Crystal record: KInH2O2 (Pm)

This crystal was derived from NaAgH2O2 (Pm; itself made from NaOH by substitution) by replacing Na by K, then replacing Ag by In.

Method
Structure relaxed by PBEsol in the program Quantum ESPRESSO. Also run on that structure: the hybrid HSE06 (VASP) and r2SCAN (VASP).

Computing times, on virtual CPUs of a shared server
Method | k-points | One run
PBEsol (Quantum ESPRESSO) | 8×6×4 | 4.5 min on 1 CPU
r2SCAN (VASP) | 8×6×4 | not given
HSE06 (VASP) | 5×3×2 | not given
One run is the wall time to compute the 6-atom cell from scratch, at fixed geometry with those k-points, plus any analysis of its bands, orbitals and charges, which differs between methods.

The cell's proportions changed by 59% as it relaxed. A machine-learned potential finds that this structure, once disturbed, distorts and gains at least 32 meV per atom.

Structure
The crystal is monoclinic (Pm). Its primitive cell in extended XYZ format, in Å:
6
Lattice="2.6661 0 1.1511 0 4.9975 0 0.7548 0 5.9653" pbc="T T T"
H 0.258 0 1.543
H 2.746 2.499 5.46
O 1.066 2.499 4.44
O 1.987 0 2.36
K 2.292 0 5.219
In 1.912 2.499 2.328

Properties
Property | Method and value
Band gap (eV) | PBEsol gives 0.03, HSE06 gives 0.67, r2SCAN gives 0.44
Formation energy (eV/atom) | PBEsol gives −1.110
Volume per atom (Å³) | PBEsol gives 12.52
Harmonic-mean electron mass (m_e) | r2SCAN gives 0.055
Harmonic-mean hole mass (m_e) | r2SCAN gives 0.06

The PBEsol gap is so narrow that the bands may be crossed or inverted. The machine-learned potential SevenNet-0 has no result, as it relaxes the crystal to another structure.